Computed properties of PtCoCuAl (P4mm)

PtCoCuAl was modelled from TiCoCuAl (P4mm; itself made from TiCu by substitution) by replacing Ti by Pt.

How was it computed?
VASP relaxed the cell in PBE, with PBE PAW potentials (Al, Co, Cu, Pt), a 500 eV cutoff, Gaussian smearing of 0.1 eV. A copy was also relaxed with the machine-learned potential PET-OMat-S.

Computing times, on virtual CPUs of a shared server
Method | k-points | One run
PBE (VASP) | 13×13×6 | 2.1 min on 1 CPU
r2SCAN (VASP) | 13×13×6 | 6.7 min on 2 CPUs
PET-OMat-S | n/a | under 1 s on 1 CPU
One run is the wall time to compute the 4-atom cell from scratch, at fixed geometry with those k-points, plus any analysis of its bands, orbitals and charges, which differs between methods.

A machine-learned potential finds that this structure, once disturbed, distorts and gains at least 33 meV per atom. The plasma energy is the unscreened one, from the bands' slopes on the Fermi surface, which was sampled on a fine grid of its own, and not on the k-mesh. It is not the plasmon's energy, which is shifted by transitions between bands. Among metals that have been measured, Drude fits to optical data mostly come within 10% of such values for simple and noble metals. They are up to about 40% lower for transition metals and their compounds, and lower still for strongly correlated ones. The mean over directions is a root mean square. Spin-orbit coupling can matter with Pt: in tests on metals with 5d elements, it lowered the plasma energy by 5% typically and 17% at most. Bulk PtCoCuAl was computed with parallel spins. At its relaxed geometry under PBE, the lower of two antiparallel starts ends within 15 meV per magnetic atom, so the true order is left open.

Where are the atoms?
The crystal is tetragonal (P4mm). Its primitive cell in fractional coordinates:
a, b, c = 2.903, 2.903, 6.148 Å; α, β, γ = 90°, 90°, 90°
Al 0 0 0.5116
Pt 0 0 0.9957
Co 0.5 0.5 0.7245
Cu 0.5 0.5 0.2683

What does the calculation predict?
Method | Formation energy (eV/atom) | Spin moment per atom (μB) | Volume per atom (Å³) | Drude plasma energy (mean over directions), in eV
PBE | −0.250 | 0.27 | 12.95 | 4.43
PET-OMat-S | −0.261 | n/a | 12.93 | n/a

It has no band gap in PBE, and the states at the Fermi level are mainly Co d and Pt d. The force field EAM has no result, as it relaxes the parent to another structure.

What is known of its stability?
At 0 K, PBE finds no imaginary vibration at the zone centre, though PET-OMat-S finds it unstable, with imaginary vibration in a supercell of 16 atoms (down to 85i cm⁻¹).